AsInS2 (R3m)

AsInS2 was built from ScInS2 (R3m) by replacing Sc by As.

Structure relaxed by HSE06 in the program VASP. Also run on that structure: RPA@r2SCAN (VASP). Relaxed separately: r2SCAN (VASP).

Computing times, on virtual CPUs of a shared Intel Xeon server
Method | k-points | One run
HSE06 (VASP) | 4×4×4 | 3.4 min on 4 CPUs
r2SCAN (VASP) | 9×9×9 | 1.7 min on 1 CPU
HLE17 (VASP) | 9×9×9 | 3.3 min on 1 CPU
LAK (VASP) | 9×9×9 | 3.9 min on 1 CPU
TPSSh (VASP) | 4×4×4 | 2 min on 8 CPUs
RPA@r2SCAN (VASP) | n/a | 35 min on 16 CPUs
One run is the wall time to compute the 4-atom cell from scratch, at fixed geometry with those k-points, plus any analysis of its bands, orbitals and charges, which differs between methods. Semilocal runs correct the energies, forces and stresses of HSE06 (VASP) and TPSSh (VASP) for a coarse k-mesh, and a single run's time leaves them out. The RPA's time for a cell covers about twenty starts of its program, on the primitive cell and several k-meshes, which count as one run.

A machine-learned potential finds that this structure, once disturbed, distorts and gains at least 33 meV per atom. The formation energy's elemental references include the S8 molecule. The RPA's numerical error is about 5 meV per atom in a crystal with a clear gap and 15 in one without, or at times three times that, so it doesn't resolve smaller differences. The HSE06 k-mesh is coarse, which can put its gap about 0.05 eV off.

The crystal is trigonal (R3m). Its primitive cell in POSCAR format:
AsInS2
1.0
-3.665 0 0
1.8325 -3.174 0
1.8325 1.058 8.1367
S As In
2 1 1
Direct
0.231 0.6155 0.8465
0.8042 0.4021 0.2063
0.0041 0.0021 0.0062
0.6241 0.812 0.4361

In has 3 S at 2.82 Å; As has 6 S at 2.48 to 2.67 Å.

Property | HSE06 | r2SCAN | RPA@r2SCAN
Band gap (eV) | 1.15 | 0.96 | n/a
Formation energy (eV/atom) | −0.086 | −0.166 | −0.223
Volume per atom (Å³) | 23.66 | 23.64 | n/a
Harmonic-mean electron mass (m_e) | n/a | 0.373 | n/a
Harmonic-mean hole mass (m_e) | n/a | 0.29 | n/a

In HSE06 the gap is indirect. Local-orbital LDA in the program SIESTA disagrees on the band gap, giving 0.00 eV. LDA in the program GPAW disagrees on the band gap, giving 0.06 eV.

At 0 K, PBEsol in the program VASP finds no imaginary vibration at the zone centre, though the machine-learned potential PET-OMAD-S finds it unstable, with imaginary vibration in a supercell of 16 atoms (down to 62i cm⁻¹).